Relaxed structures: Pb4SSe2Te

In Pb4SSe2Te, a fraction x of the Pb atoms was replaced by Sn. Every composition used one cell of 8 atoms with 4 of these sites, and the atoms and the lattice relaxed.

Pb4SSe2Te (Pmmm), relaxed in PBE (GPAW):
{"group": "Pmmm", "cell": {"a": 4.399, "b": 6.293, "c": 8.82}, "sites": [["Pb", "1a", 0, 0, 0], ["Pb", "1c", 0, 0, 0.5], ["Pb", "2t", 0.5, 0.5, 0.2699], ["S", "1g", 0, 0.5, 0.5], ["Se", "2s", 0.5, 0, 0.2521], ["Te", "1e", 0, 0.5, 0]]}

Pb4SSe2Te (Pmmm), relaxed in LAK (VASP):
{"group": "Pmmm", "cell": {"a": 4.469, "b": 6.393, "c": 8.972}, "sites": [["Pb", "1a", 0, 0, 0], ["Pb", "1c", 0, 0, 0.5], ["Pb", "2t", 0.5, 0.5, 0.2705], ["S", "1g", 0, 0.5, 0.5], ["Se", "2s", 0.5, 0, 0.2534], ["Te", "1e", 0, 0.5, 0]]}

SnPb3SSe2Te (Pmmm), relaxed in LAK (VASP):
{"group": "Pmmm", "cell": {"a": 4.451, "b": 6.341, "c": 8.926}, "sites": [["Pb", "1c", 0, 0, 0.5], ["Pb", "2t", 0.5, 0.5, 0.2694], ["S", "1g", 0, 0.5, 0.5], ["Se", "2s", 0.5, 0, 0.2483], ["Sn", "1a", 0, 0, 0], ["Te", "1e", 0, 0.5, 0]]}

SnPb3SSe2Te (Pmmm), relaxed in LDA (CP2K):
{"group": "Pmmm", "cell": {"a": 4.241, "b": 6.043, "c": 8.494}, "sites": [["Pb", "1c", 0, 0, 0.5], ["Pb", "2t", 0.5, 0.5, 0.2702], ["S", "1g", 0, 0.5, 0.5], ["Se", "2s", 0.5, 0, 0.2458], ["Sn", "1a", 0, 0, 0], ["Te", "1e", 0, 0.5, 0]]}

Sn2Pb2SSe2Te (Pmmm), unstable to distortion according to a learned potential, relaxed in PBE (GPAW):
{"group": "Pmmm", "cell": {"a": 4.345, "b": 6.207, "c": 8.717}, "sites": [["Pb", "2t", 0.5, 0.5, 0.2704], ["S", "1g", 0, 0.5, 0.5], ["Se", "2s", 0.5, 0, 0.2513], ["Sn", "1a", 0, 0, 0], ["Sn", "1c", 0, 0, 0.5], ["Te", "1e", 0, 0.5, 0]]}

Sn2Pb2SSe2Te (Pmmm), unstable to distortion according to a learned potential, relaxed in LAK (VASP):
{"group": "Pmmm", "cell": {"a": 4.426, "b": 6.326, "c": 8.887}, "sites": [["Pb", "2t", 0.5, 0.5, 0.2707], ["S", "1g", 0, 0.5, 0.5], ["Se", "2s", 0.5, 0, 0.2531], ["Sn", "1a", 0, 0, 0], ["Sn", "1c", 0, 0, 0.5], ["Te", "1e", 0, 0.5, 0]]}

Sn2Pb2SSe2Te (Pmmm), unstable to distortion according to a learned potential, relaxed in LDA (CP2K):
{"group": "Pmmm", "cell": {"a": 4.225, "b": 6.028, "c": 8.459}, "sites": [["Pb", "2t", 0.5, 0.5, 0.2706], ["S", "1g", 0, 0.5, 0.5], ["Se", "2s", 0.5, 0, 0.2506], ["Sn", "1a", 0, 0, 0], ["Sn", "1c", 0, 0, 0.5], ["Te", "1e", 0, 0.5, 0]]}

Sn3PbSSe2Te (Pmmm), relaxed in LAK (VASP):
{"group": "Pmmm", "cell": {"a": 4.399, "b": 6.282, "c": 8.805}, "sites": [["Pb", "1c", 0, 0, 0.5], ["S", "1g", 0, 0.5, 0.5], ["Se", "2s", 0.5, 0, 0.2473], ["Sn", "1a", 0, 0, 0], ["Sn", "2t", 0.5, 0.5, 0.2679], ["Te", "1e", 0, 0.5, 0]]}

Sn3PbSSe2Te (Pmmm), relaxed in LDA (CP2K):
{"group": "Pmmm", "cell": {"a": 4.202, "b": 5.991, "c": 8.395}, "sites": [["Pb", "1c", 0, 0, 0.5], ["S", "1g", 0, 0.5, 0.5], ["Se", "2s", 0.5, 0, 0.246], ["Sn", "1a", 0, 0, 0], ["Sn", "2t", 0.5, 0.5, 0.2704], ["Te", "1e", 0, 0.5, 0]]}

Sn4SSe2Te (Pmmm), unstable to distortion according to a learned potential, relaxed in PBE (GPAW):
{"group": "Pmmm", "cell": {"a": 4.285, "b": 6.129, "c": 8.57}, "sites": [["S", "1g", 0, 0.5, 0.5], ["Se", "2s", 0.5, 0, 0.2512], ["Sn", "1a", 0, 0, 0], ["Sn", "1c", 0, 0, 0.5], ["Sn", "2t", 0.5, 0.5, 0.2708], ["Te", "1e", 0, 0.5, 0]]}

Sn4SSe2Te (Pmmm), unstable to distortion according to a learned potential, relaxed in LAK (VASP):
{"group": "Pmmm", "cell": {"a": 4.368, "b": 6.259, "c": 8.753}, "sites": [["S", "1g", 0, 0.5, 0.5], ["Se", "2s", 0.5, 0, 0.2524], ["Sn", "1a", 0, 0, 0], ["Sn", "1c", 0, 0, 0.5], ["Sn", "2t", 0.5, 0.5, 0.2696], ["Te", "1e", 0, 0.5, 0]]}
